Relaxed structures: SiGe

Films of SiGe with (10-10) faces were cut to different thicknesses. Hydrogen caps every broken bond. The in-plane lattice was held at the bulk's, and all atoms relaxed.

The (10-10) surface of SiGe (P63mc), 6.8 Å film, hydrogen-capped, relaxed in r2SCAN (VASP):
12
Lattice="3.9039 0 0 0 6.4522 0 0 0 20.4528" pbc="T T F"
H 1.952 2.743 6.55
H 1.952 6.115 6.601
Ge 1.952 3.234 8.008
Si 1.952 5.631 8.011
Ge 0 0.002 9.108
Si 0 2.407 9.101
Ge 0 3.228 11.345
Si 0 5.633 11.351
Ge 1.952 0.008 12.445
Si 1.952 2.405 12.442
H 1.952 2.889 13.852
H 1.952 5.969 13.903

The (10-10) surface of SiGe (P63mc), 10.2 Å film, hydrogen-capped, relaxed in r2SCAN (VASP):
16
Lattice="3.9039 0 0 0 6.4522 0 0 0 23.8409" pbc="T T F"
H 1.952 2.742 6.558
H 1.952 6.112 6.601
Ge 1.952 3.236 8.015
Si 1.952 5.632 8.012
Ge 0 0.005 9.109
Si 0 2.408 9.109
Ge 0 3.227 11.357
Si 0 5.642 11.357
Ge 1.952 0.001 12.484
Si 1.952 2.416 12.484
Ge 1.952 3.231 14.732
Si 1.952 5.634 14.732
Ge 0 0.01 15.825
Si 0 2.406 15.829
H 0 2.886 17.24
H 0 5.968 17.283

The (10-10) surface of SiGe (P63mc), 13.6 Å film, hydrogen-capped, relaxed in r2SCAN (VASP):
20
Lattice="3.9039 0 0 0 6.4522 0 0 0 27.2291" pbc="T T F"
H 1.952 2.744 6.563
H 1.952 6.113 6.607
Ge 1.952 3.237 8.021
Si 1.952 5.633 8.018
Ge 0 0.005 9.115
Si 0 2.409 9.114
Ge 0 3.227 11.362
Si 0 5.641 11.363
Ge 1.952 0.001 12.489
Si 1.952 2.415 12.488
Ge 1.952 3.227 14.74
Si 1.952 5.641 14.741
Ge 0 0.001 15.867
Si 0 2.415 15.866
Ge 0 3.231 18.114
Si 0 5.635 18.115
Ge 1.952 0.011 19.208
Si 1.952 2.407 19.211
H 1.952 2.887 20.623
H 1.952 5.97 20.666

The (10-10) surface of SiGe (P63mc), 16.9 Å film, hydrogen-capped, relaxed in r2SCAN (VASP):
24
Lattice="3.9039 0 0 0 6.4522 0 0 0 30.6172" pbc="T T F"
H 1.952 2.743 6.576
H 1.952 6.111 6.613
Ge 1.952 3.238 8.033
Si 1.952 5.634 8.026
Ge 0 0.006 9.122
Si 0 2.41 9.125
Ge 0 3.228 11.374
Si 0 5.642 11.369
Ge 1.952 0.002 12.494
Si 1.952 2.415 12.497
Ge 1.952 3.228 14.748
Si 1.952 5.64 14.745
Ge 0 0.001 15.869
Si 0 2.414 15.872
Ge 0 3.228 18.123
Si 0 5.641 18.12
Ge 1.952 0.002 19.244
Si 1.952 2.416 19.248
Ge 1.952 3.233 21.495
Si 1.952 5.636 21.492
Ge 0 0.012 22.584
Si 0 2.408 22.591
H 0 2.885 24.004
H 0 5.969 24.041
